Relaxed structures: Ba2LaNbO6

In Ba2LaNbO6, every Ba atom was replaced by Ca or Sr. Each began in the structure of Ba2LaNbO6, and the atoms and the lattice relaxed within its symmetry.

Ba2LaNbO6 (C2/m), relaxed in LDA (Quantum ESPRESSO):
{"group": "C2/m", "cell": {"a": 10.366, "b": 5.99, "c": 6.103, "beta": 125.07}, "sites": [["Ba", "4i", 0.2475, 0, 0.7395], ["La", "2a", 0, 0, 0], ["Nb", "2d", 0, 0.5, 0.5], ["O", "4i", 0.2266, 0.5, 0.8037], ["O", "8j", 0.0435, 0.2672, 0.3185]]}

Sr2LaNbO6 (C2/m), unstable to distortion according to a learned potential, relaxed in LDA (Quantum ESPRESSO):
{"group": "C2/m", "cell": {"a": 10.02, "b": 5.866, "c": 5.939, "beta": 123.81}, "sites": [["La", "2a", 0, 0, 0], ["Nb", "2d", 0, 0.5, 0.5], ["O", "4i", 0.2222, 0.5, 0.8346], ["O", "8j", 0.0665, 0.2645, 0.342], ["Sr", "4i", 0.2451, 0, 0.7223]]}

Sr2LaNbO6 (C2/m), unstable to distortion according to a learned potential, relaxed in r2SCAN+D3(BJ) (our DFT code):
{"group": "C2/m", "cell": {"a": 10.163, "b": 5.945, "c": 6.006, "beta": 124.01}, "sites": [["La", "2a", 0, 0, 0], ["Nb", "2d", 0, 0.5, 0.5], ["O", "4i", 0.2222, 0.5, 0.8312], ["O", "8j", 0.0635, 0.2656, 0.3395], ["Sr", "4i", 0.2454, 0, 0.7243]]}

Sr2LaNbO6 (C2/m), unstable to distortion according to a learned potential, relaxed in AM05 (SIESTA):
{"group": "C2/m", "cell": {"a": 10.148, "b": 5.934, "c": 6.008, "beta": 123.75}, "sites": [["La", "2a", 0, 0, 0], ["Nb", "2d", 0, 0.5, 0.5], ["O", "4i", 0.2222, 0.5, 0.8301], ["O", "8j", 0.064, 0.2648, 0.3394], ["Sr", "4i", 0.2446, 0, 0.7218]]}

Sr2LaNbO6 (C2/m), held on the lattice of Ba2LaNbO6, relaxed in AM05 (SIESTA):
{"group": "C2/m", "cell": {"a": 10.471, "b": 6.054, "c": 6.154, "beta": 124.97}, "sites": [["La", "2a", 0, 0, 0], ["Nb", "2d", 0, 0.5, 0.5], ["O", "4i", 0.2226, 0.5, 0.8267], ["O", "8j", 0.0603, 0.2666, 0.337], ["Sr", "4i", 0.246, 0, 0.7213]]}
